Computed properties of HfSnGe4Si2O16 (C2/m)

HfSnGe4Si2O16 was derived from SnGe2SiO8 (P2/m; itself made from SiO2 by substitution) by replacing 50% of the Sn by Hf in an ordered pattern.

We optimised the atoms and lattice with plane-wave PBEsol in VASP, keeping the symmetry. We then ran the hybrid HSE06@PBE (GPAW) on the result. For comparison we relaxed it with the machine-learned potential MACE-MPA-0.

Computing times, on virtual CPUs of a shared server
Method | k-points | One run
PBEsol (VASP) | 4×4×4 | not given
r2SCAN (VASP) | 4×4×4 | not given
HSE06@PBE (GPAW) | 2×2×2 | 7.3 min on 4 CPUs
MACE-MPA-0 | n/a | under 1 s on 1 CPU
One run is the wall time to compute the 24-atom cell from scratch, at fixed geometry with those k-points, plus any analysis of its bands, orbitals and charges, which differs between methods.

{"space_group": "C2/m (No. 12)", "abc_angstrom": [8.877, 5.833, 10.013], "angles": [90, 115.95, 90], "sites": [["O", "8j", 0.1146, 0.2501, 0.4113], ["O", "4i", 0.3285, 0, 0.3641], ["O", "4i", 0.1712, 0, 0.6369], ["O", "8j", 0.165, 0.2515, 0.1104], ["O", "4i", 0.4322, 0, 0.1742], ["O", "4i", 0.0684, 0, 0.8262], ["Si", "4i", 0.2498, 0, 0.5001], ["Ge", "8j", 0.3846, 0.2487, 0.2693], ["Hf", "2b", 0, 0.5, 0], ["Sn", "2a", 0, 0, 0]]}

Method | Band gap (eV) | Formation energy (eV/atom) | Volume per atom (Å³) | Bulk modulus (GPa)
PBEsol | 2.13 | −2.194 | 9.71 | n/a
HSE06@PBE | 4.02 | n/a | n/a | n/a
MACE-MPA-0 | n/a | −2.205 | 9.96 | 215

In PBEsol the gap is direct in this ordered cell; the valence edge is mainly O p; the conduction edge is mainly Ge s and O s.

At 0 K, MACE-MPA-0 finds no imaginary vibration at the zone centre. Its PBEsol energy of mixing from SnGe2SiO8 and HfGe2SiO8 in the P2/m structure is +5 meV/atom.